SnPbPCl (P2/m)

This crystal was modelled from Pb2PBr (R-3m; itself made from PbSe by substitution) by making a 1 + 1 superlattice of Pb and Sn (10-10) planes (on the ordered crystal's own axes), then replacing Br by Cl.

We optimised the atoms and lattice with plane-wave PBEsol in GPAW, keeping the symmetry. For comparison we relaxed it with the machine-learned potential PET-OMAD-S and PBE (VASP).

Computing times, on virtual CPUs of a shared server
Method | k-points | One run
PBEsol (GPAW) | 6×4×3 | 2.5 min on 2 CPUs
PBE (VASP) | 6×4×3 | not given
PBE0 (VASP) | 3×2×2 | not given
PET-OMAD-S | n/a | under 1 s on 1 CPU
One run is the wall time to compute the 8-atom cell from scratch, at fixed geometry with those k-points, plus any analysis of its bands, orbitals and charges, which differs between methods.

The formation energy's elemental references include orthorhombic P.

The crystal is monoclinic (P2/m). Its primitive cell in POSCAR format:
SnPbPCl
1.0
-4.1434 0 0
0 0.0129 -7.1279
0 -7.0548 2.3891
P Cl Sn Pb
2 2 2 2
Direct
0 0.5 0.5
0.5 0 0.5
0 0 0
0.5 0.5 0
0 0.237 0.7049
0 0.763 0.2951
0.5 0.7392 0.725
0.5 0.2608 0.275

Sn has 3 Cl at 3.16 to 3.18 and 3 P at 2.77 to 2.80 Å.

At 0 K, PBEsol finds no imaginary vibration at the zone centre.

Method | Formation energy (eV/atom) | Volume per atom (Å³) | Bulk modulus (GPa)
PBEsol | −0.404 | 26.03 | 48
PET-OMAD-S | −0.399 | 26.10 | 46
PBE | −0.410 | 27.65 | 41

It has no band gap in PBEsol. Local-orbital LDA in the program SIESTA disagrees on the formation energy, giving −0.554 eV/atom.